Trigonal Co2Au3In3 from first principles

Co2Au3In3 was built from Co2Cu3In3 (P3m1; itself made from Cu by substitution) by replacing Cu by Au.

How was it computed?
We optimised the atoms and lattice with plane-wave rVV10 in the DFT code, keeping the symmetry. We then ran r2SCAN on the result.

Computing times, on virtual CPUs of a shared Intel Xeon (Granite Rapids) server
Method | k-points | One run
rVV10 | 15×15×2 | 2.2 min on 8 CPUs
r2SCAN | 15×15×2 | 3.5 min on 4 CPUs
One run is the wall time to compute the 8-atom cell from scratch, at fixed geometry with those k-points, plus any analysis of its bands, orbitals and charges, which differs between methods.

The cell's proportions changed by 71% as it relaxed. The density of states is a broadened average over interpolated bands, and can be 20% or more from the value at the Fermi level itself. Bulk Co2Au3In3 was computed with parallel spins. At its relaxed geometry under rVV10, one antiparallel start ends within 15 meV per magnetic atom, so the true order is left open. The geometry comes from the rVV10 functional, which tends to make lattice constants too large, by up to about 3%.

Where are the atoms?
{"space_group": "P3m1 (No. 156)", "abc_angstrom": [3.845, 3.845, 13.374], "angles": [90, 90, 120], "sites": [["Co", "1a", 0, 0, 0.7753], ["Co", "1c", 0.6667, 0.3333, 0.8313], ["Au", "1a", 0, 0, 0.9616], ["Au", "1b", 0.3333, 0.6667, 0.0923], ["Au", "1a", 0, 0, 0.5397], ["In", "1a", 0, 0, 0.2237], ["In", "1c", 0.6667, 0.3333, 0.4023], ["In", "1b", 0.3333, 0.6667, 0.6739]]}

What is known of its stability?
In rVV10 it is unstable against its elements.

What does the calculation predict?
Property | Method and value
Formation energy (eV/atom) | rVV10 gives 0.141
Spin moment per atom (μB) | rVV10 gives 0.38, r2SCAN gives 0.42
Volume per atom (Å³) | rVV10 gives 21.40
Density of states at E_F (states/eV per atom) | rVV10 gives 0.65, r2SCAN gives 0.47

It has no band gap in rVV10.